Relaxed structures: V3Sn

In V3Sn, every Sn atom was replaced by Si, Ge or Pb. Each began in the structure of V3Sn, and the atoms and the lattice relaxed within its symmetry.

V3Pb (Pm-3n), relaxed in PBE (GPAW):
{"group": "Pm-3n", "cell": {"a": 5.026}, "sites": [["Pb", "2a", 0, 0, 0], ["V", "6c", 0, 0.5, 0.25]]}

V3Ge (Pm-3n), held on the lattice of V3Sn, relaxed in PBE (GPAW):
{"group": "Pm-3n", "cell": {"a": 4.966}, "sites": [["Ge", "2a", 0, 0, 0], ["V", "6c", 0, 0.5, 0.25]]}
